Relaxed structures: Ga6P5As

The amount of Ge in Ga6P5As was varied, by putting it in place of one P atom (site 5 of 5) in cells of 48 and 12 atoms. In each cell the atoms and the lattice relaxed.

Ga6P5As (P3m1), relaxed in LDA (GPAW):
{"group": "P3m1", "cell": {"a": 3.853, "c": 19.058}, "sites": [["As", "1a", 0, 0, 0.4575], ["Ga", "1a", 0, 0, 0.3296], ["Ga", "1a", 0, 0, 0.6688], ["Ga", "1a", 0, 0, 0.9993], ["Ga", "1c", "2/3", "1/3", 0.1646], ["Ga", "1c", "2/3", "1/3", 0.5039], ["Ga", "1c", "2/3", "1/3", 0.8341], ["P", "1a", 0, 0, 0.1233], ["P", "1a", 0, 0, 0.7928], ["P", "1c", "2/3", "1/3", 0.2886], ["P", "1c", "2/3", "1/3", 0.6276], ["P", "1c", "2/3", "1/3", 0.958]]}

Ge substituting for P (site 5 of 5) in Ga6P5As (P3m1), 5% Ge, spin-polarized, relaxed in r2SCAN (our DFT code):
{"group": "P3m1", "cell": {"a": 7.738, "c": 19.222}, "sites": [["As", "1a", 0, 0, 0.4574], ["As", "3d", 0.001, 0.5005, 0.4565], ["Ga", "1a", 0, 0, 0.3297], ["Ga", "1a", 0, 0, 0.6665], ["Ga", "1a", 0, 0, 0.9991], ["Ga", "1b", "1/3", "2/3", 0.1652], ["Ga", "1b", "1/3", "2/3", 0.5044], ["Ga", "1b", "1/3", "2/3", 0.8342], ["Ga", "3d", 0.0002, 0.5001, 0.329], ["Ga", "3d", 0.0007, 0.5004, 0.0007], ["Ga", "3d", 0.3328, 0.1664, 0.1648], ["Ga", "3d", 0.3353, 0.1677, 0.5033], ["Ga", "3d", 0.337, 0.1685, 0.8363], ["Ga", "3d", 0.5007, 0.0013, 0.6687], ["Ge", "1a", 0, 0, 0.7907], ["P", "1a", 0, 0, 0.123], ["P", "1b", "1/3", "2/3", 0.2883], ["P", "1b", "1/3", "2/3", 0.6277], ["P", "1b", "1/3", "2/3", 0.9582], ["P", "3d", 0.0005, 0.5002, 0.124], ["P", "3d", 0.333, 0.1665, 0.2883], ["P", "3d", 0.3347, 0.1673, 0.6256], ["P", "3d", 0.336, 0.168, 0.9593], ["P", "3d", 0.5005, 0.001, 0.7927]]}

Ge substituting for P (site 5 of 5) in Ga6P5As (P3m1), 5% Ge, spin-polarized, relaxed in PBEsol (our DFT code):
{"group": "P3m1", "cell": {"a": 7.718, "c": 19.175}, "sites": [["As", "1a", 0, 0, 0.4574], ["As", "3d", 0.0013, 0.5006, 0.4562], ["Ga", "1a", 0, 0, 0.3296], ["Ga", "1a", 0, 0, 0.6665], ["Ga", "1a", 0, 0, 0.9988], ["Ga", "1b", "1/3", "2/3", 0.1649], ["Ga", "1b", "1/3", "2/3", 0.5051], ["Ga", "1b", "1/3", "2/3", 0.8341], ["Ga", "3d", 0.0002, 0.5001, 0.3286], ["Ga", "3d", 0.0007, 0.5003, 0.0006], ["Ga", "3d", 0.3327, 0.1663, 0.1645], ["Ga", "3d", 0.3357, 0.1679, 0.5037], ["Ga", "3d", 0.3365, 0.1683, 0.8362], ["Ga", "3d", 0.5007, 0.0015, 0.6691], ["Ge", "1a", 0, 0, 0.791], ["P", "1a", 0, 0, 0.1227], ["P", "1b", "1/3", "2/3", 0.288], ["P", "1b", "1/3", "2/3", 0.6282], ["P", "1b", "1/3", "2/3", 0.9581], ["P", "3d", 0.0004, 0.5002, 0.1239], ["P", "3d", 0.3328, 0.1664, 0.2881], ["P", "3d", 0.3347, 0.1674, 0.6259], ["P", "3d", 0.336, 0.168, 0.9592], ["P", "3d", 0.5007, 0.0013, 0.793]]}

Ge substituting for P (site 5 of 5) in Ga6P5As (P3m1), 5% Ge, spin-polarized, relaxed in LDA (GPAW):
{"group": "P3m1", "cell": {"a": 7.705, "c": 19.144}, "sites": [["As", "1a", 0, 0, 0.4574], ["As", "3d", 0.0013, 0.5006, 0.4562], ["Ga", "1a", 0, 0, 0.33], ["Ga", "1a", 0, 0, 0.6669], ["Ga", "1a", 0, 0, 0.9989], ["Ga", "1b", "1/3", "2/3", 0.165], ["Ga", "1b", "1/3", "2/3", 0.5048], ["Ga", "1b", "1/3", "2/3", 0.8339], ["Ga", "3d", 0.0002, 0.5001, 0.329], ["Ga", "3d", 0.0008, 0.5004, 0.0006], ["Ga", "3d", 0.3327, 0.1663, 0.1647], ["Ga", "3d", 0.3351, 0.1676, 0.836], ["Ga", "3d", 0.3356, 0.1678, 0.5034], ["Ga", "3d", 0.5007, 0.0014, 0.6691], ["Ge", "1a", 0, 0, 0.7909], ["P", "1a", 0, 0, 0.1228], ["P", "1b", "1/3", "2/3", 0.2883], ["P", "1b", "1/3", "2/3", 0.628], ["P", "1b", "1/3", "2/3", 0.958], ["P", "3d", 0.0004, 0.5002, 0.124], ["P", "3d", 0.3329, 0.1664, 0.2883], ["P", "3d", 0.3346, 0.1673, 0.6258], ["P", "3d", 0.3359, 0.1679, 0.9591], ["P", "3d", 0.5007, 0.0014, 0.7929]]}

Ge substituting for P (site 5 of 5) in Ga6P5As (P3m1), 20% Ge, relaxed in r2SCAN (our DFT code):
12
Lattice="0 0 3.8638 0 -3.3461 -1.9319 19.5543 0 0" pbc="T T T"
Ga 3.266 -2.231 0
P 5.636 -2.231 0
Ga 9.78 -2.231 0
P 12.133 -2.231 0
Ga 16.51 -2.231 0
P 18.853 -2.231 0
Ga 0.102 -1.115 1.932
P 2.471 -1.115 1.932
Ga 6.424 -1.115 1.932
As 8.873 -1.115 1.932
Ga 12.947 -1.115 1.932
Ge 15.403 -1.115 1.932

Ge substituting for P (site 5 of 5) in Ga6P5As (P3m1), 20% Ge, relaxed in PBEsol (our DFT code):
12
Lattice="0 0 3.8526 0 -3.3364 -1.9263 19.522 0 0" pbc="T T T"
Ga 3.259 -2.224 0
P 5.623 -2.224 0
Ga 9.768 -2.224 0
P 12.114 -2.224 0
Ga 16.486 -2.224 0
P 18.825 -2.224 0
Ga 0.104 -1.112 1.926
P 2.468 -1.112 1.926
Ga 6.409 -1.112 1.926
As 8.854 -1.112 1.926
Ga 12.926 -1.112 1.926
Ge 15.377 -1.112 1.926

Ge substituting for P (site 5 of 5) in Ga6P5As (P3m1), 20% Ge, relaxed in LDA (GPAW):
12
Lattice="0 0 3.8443 0 -3.3293 -1.9221 19.4728 0 0" pbc="T T T"
Ga 3.25 -2.22 0
P 5.612 -2.22 0
Ga 9.745 -2.22 0
P 12.09 -2.22 0
Ga 16.427 -2.22 0
P 18.767 -2.22 0
Ga 0.097 -1.11 1.922
P 2.458 -1.11 1.922
Ga 6.401 -1.11 1.922
As 8.835 -1.11 1.922
Ga 12.907 -1.11 1.922
Ge 15.341 -1.11 1.922
